Triclinic CsRb3Cd4O2Te4 from first principles

CsRb3Cd4O2Te4 was modelled from Cs2Cd2OSe2 (C2/m) by replacing 75% of the Cs by Rb in an ordered pattern, then replacing Se by Te.

How was it computed?
Structure relaxed by r2SCAN in the program VASP. Also run on that structure: G0W0@r2SCAN (VASP). Relaxed separately: PBEsol (VASP).

Computing times, on virtual CPUs of a shared Intel Xeon server
Method | k-points | One run
r2SCAN (VASP) | 5×4×4 | 6.3 min on 16 CPUs
PBEsol (VASP) | 5×4×4 | 5.4 min on 8 CPUs
rSCAN (VASP) | 5×4×4 | 12 min on 8 CPUs
mTASK (VASP) | 5×4×4 | 6.9 min on 8 CPUs
HSE12s (VASP) | 3×2×2 | 6.5 min on 16 CPUs
HSE06 (VASP) | 3×2×2 | 11 min on 16 CPUs
G0W0@r2SCAN (VASP) | 2×2×2 | 40 min on 16 CPUs
One run is the wall time to compute the 14-atom cell from scratch, at fixed geometry with those k-points, plus any analysis of its bands, orbitals and charges, which differs between methods. Semilocal runs correct the energies, forces and stresses of HSE06 (VASP) for a coarse k-mesh, and a single run's time leaves them out.

The G0W0@r2SCAN gap is rough, as its basis and k-mesh aren't fully converged. Spin-orbit coupling is left out of the properties listed below, though the crystal holds Te.

Where are the atoms?
The crystal is triclinic (P1). Its primitive cell in extended XYZ format, in Å:
14
Lattice="6.896 -2.2819 0.0792 2.5428 2.2763 7.119 0.0011 -9.124 0.0055" pbc="T T T"
O 2.559 -6.78 7.075
O 2.555 -2.346 7.088
Te 6.365 -2.277 5.274
Te 6.346 -6.861 5.241
Te 3.076 -6.859 1.967
Te 3.092 -2.263 1.953
Cd 2.064 -9.121 0.539
Cd 2.067 -4.566 0.557
Cd 7.382 0.011 6.653
Cd 7.377 -4.586 6.652
Rb 3.17 -0.007 5.184
Rb 3.164 -4.566 5.187
Rb 6.282 -9.127 2.007
Cs 6.225 -4.562 2.092

What is known of its stability?
At 0 K, the machine-learned potential SevenNet-l3i5 finds no imaginary vibration in a supercell of 56 atoms.

What does the calculation predict?
Band gap (eV): r2SCAN gives 1.93, G0W0@r2SCAN gives 2.56, PBEsol gives 1.40
Formation energy (eV/atom): r2SCAN gives −1.077, PBEsol gives −0.898
Volume per atom (Å³): r2SCAN gives 31.87, PBEsol gives 30.69
Harmonic-mean electron mass (m_e): r2SCAN gives 0.212, PBEsol gives 0.177

In r2SCAN the gap is direct; the valence edge is mainly Te p; the conduction edge is mainly Cd s and Te s. evGW@r2SCAN in the program VASP has no result, as its cycles of GW didn't settle.